TiCo3B2 (P6/mmm)

TiCo3B2 was built from NbCo3B2 (P6/mmm) by replacing Nb by Ti.

We optimised the atoms and lattice with plane-wave r2SCAN in our DFT code, keeping the symmetry. We then ran PBEsol+SOC (VASP) on the result. For comparison we relaxed it with the hybrid HSE06 (our DFT code) and PBEsol (our DFT code).

Computing times, on virtual CPUs of a shared AMD EPYC server
Method | k-points | One run
r2SCAN (our DFT code) | 9×9×13 | 66 s on 1 CPU
r2SCAN (VASP) | 9×9×13 | not given
PBEsol (our DFT code) | 9×9×13 | 39 s on 1 CPU
PBEsol+SOC (VASP) | 9×9×13 | not given
TASK (VASP) | 9×9×13 | not given
r2SCAN (our DFT code, second run) | 9×9×13 | 94 s on 1 CPU
HSE06 (our DFT code) | 7×7×11 | 41 s on 6 CPUs
HSE12s (our DFT code) | 7×7×11 | 50 s on 6 CPUs
RPA@PBEsol (VASP) | n/a | not given
PBEsol+DMFT (w2dynamics) | 22×16×16 | not given
One run is the wall time to compute the 6-atom cell from scratch, at fixed geometry with those k-points, plus any analysis of its bands, orbitals and charges, which differs between methods. The RPA's time for a cell covers about twenty starts of its program, on the primitive cell and several k-meshes, which count as one run. DMFT's k-points and times are for primitive cells, which can have fewer atoms, and one run covers its bands and all the iterations of its loop.

A machine-learned potential finds that this structure, once disturbed, distorts and gains at least 22 meV per atom. r2SCAN tends to overstate a metal's moments. HSE06 tends to make a metal's bands too wide and its moments too large, so a GGA is often nearer to measurement. The density of states is a broadened average over interpolated bands, and can be 20% or more from the value at the Fermi level itself. The spins were started parallel, and another order may lie lower.

Property | Method and value
Formation energy (eV/atom) | r2SCAN gives −0.387, PBEsol gives −0.532
Spin moment per atom (μB) | r2SCAN gives 0.07, HSE06 gives 0.25, PBEsol gives 0.03, PBEsol+SOC gives 0.01
Volume per atom (Å³) | r2SCAN gives 9.58, PBEsol gives 9.50
Bulk modulus (GPa) | PBEsol gives 269
Density of states at E_F (states/eV per atom) | r2SCAN gives 0.46, HSE06 gives 0.18, PBEsol gives 0.60, PBEsol+SOC gives 0.61
Shear modulus (GPa) | PBEsol gives 146
Debye temperature from elasticity (K) | PBEsol gives 706
Highest phonon at Γ (cm⁻¹) | PBEsol gives 750

It has no band gap in r2SCAN, and the states at the Fermi level are mainly Co d. It has none in HSE06 either. Dynamical mean-field theory (PBEsol+DMFT in w2dynamics; U = 7.3 eV and J = 0.88 eV on Co d; U = 3.7 eV and J = 0.57 eV on Ti d) describes the paramagnet at 600 K. Such results depend on U and J. The paramagnet is a Fermi liquid. It has a mass enhancement of 1.3 and no large unscreened d moment.

At 0 K, PBEsol finds no imaginary vibration at the zone centre, though the machine-learned potential PET-OMat-S finds it unstable, with imaginary vibration in a supercell of 48 atoms (down to 118i cm⁻¹). The RPA's numerical error is about 5 meV per atom in a crystal with a clear gap and 15 in one without, or at times three times that, so it doesn't resolve smaller differences. Its formation energies count from magnetic elements whose own energies can be 0.1 to 0.2 eV per atom off. In RPA@PBEsol (VASP), at the r2SCAN geometry and so with some strain energy, this crystal's formation energy from the elements is −0.358 eV/atom.

{"space_group": "P6/mmm (No. 191)", "abc_angstrom": [4.786, 4.786, 2.899], "angles": [90, 90, 120], "sites": [["B", "2c", 0.3333, 0.6667, 0], ["Co", "3g", 0, 0.5, 0.5], ["Ti", "1a", 0, 0, 0]]}